InSbF6 (R-3)

This crystal was derived from InAsF6 (R-3) by replacing As by Sb.

Method
Structure relaxed by HSE06 in our DFT code. Relaxed separately: r2SCAN (our DFT code) and the machine-learned potential PET-MAD-S 1.6.

Computing times, on virtual CPUs of a shared AMD EPYC server
Method | k-points | One run
HSE06 (our DFT code) | 5×5×5 | 46 s on 2 CPUs
HSE06 (VASP) | 3×3×3 | not given
r2SCAN (our DFT code) | 5×5×5 | 18 s on 1 CPU
rSCAN (GPAW) | 5×5×5 | not given
MS-B86bl (VASP) | 5×5×5 | not given
PBE0 (our DFT code) | 3×3×3 | 25 s on 1 CPU
HSE06+BSE (VASP) | 5×5×5 | not given
PET-MAD-S 1.6 | n/a | 1 s on 1 CPU
One run is the wall time to compute the 8-atom cell from scratch, at fixed geometry with those k-points, plus any analysis of its bands, orbitals and charges, which differs between methods. Semilocal runs correct the energies, forces and stresses of HSE06 (VASP) and PBE0 (our DFT code) for a coarse k-mesh, and a single run's time leaves them out. The time of a method with +BSE in its name includes its semilocal bands and screening, but not the run whose gap it borrows.

Spin-orbit coupling is left out of the properties listed below, though the crystal holds Sb.

Structure
The crystal is trigonal (R-3). Its primitive cell in extended XYZ format, in Å:
8
Lattice="3.9048 2.2544 2.7245 -3.9048 2.2544 2.7245 0 -4.5089 2.7245" pbc="T T T"
F -0.253 1.511 5.197
F 0.253 -1.511 2.976
F -1.182 -0.974 5.197
F 1.182 0.974 2.976
F 1.435 -0.536 5.197
F -1.435 0.536 2.976
Sb 0 0 4.087
In 0 0 0

Sb has 6 F at 1.89 Å.

Stability
At 0 K, HSE06 finds no imaginary vibration at the zone centre, though PBEsol in our DFT code finds a vibration that is very soft or unstable.

Properties
Property | HSE06 | r2SCAN | PET-MAD-S 1.6
Band gap (eV) | 4.77 | 3.53 | n/a
Formation energy (eV/atom) | −2.295 | −2.398 | −2.411
Volume per atom (Å³) | 17.99 | 16.07 | 15.71
Bulk modulus (GPa) | n/a | n/a | 20
Harmonic-mean electron mass (m_e) | n/a | 0.835 | n/a

In HSE06 the gap is indirect. In VASP, HSE06 gives a volume per atom of 17.58 Å³. Local-orbital PBEsol in the program SIESTA disagrees on the band gap, giving 1.80 eV. MS-B86bl in the program VASP disagrees on the volume per atom, giving 19.32 Å³. Excitons were added by the Bethe-Salpeter equation (HSE06+BSE, in VASP), on PBEsol bands moved rigidly to the gap of HSE06. In tests, such excitons' binding energies lay up to 35% above those of published calculations. The ions are held still. In a polar crystal their screening weakens the real binding, at times severalfold if it is well under 1 eV. The equation's k-mesh and limited bands can put its refractive index 5% off, or 10% near the absorption edge. HSE06's gap is often 1 to 3 eV too narrow in a wide-gap crystal, and about 1 eV in a thin film, which puts the excitons too low by as much, and an index up to 15% too high. In HSE06+BSE, the lowest direct exciton's binding energy is 1.44 eV, the lowest bright exciton's energy is 3.69 eV and the mean refractive index at 589 nm is 1.83. The binding energy counts from the smallest direct gap, and that exciton is dark or weak.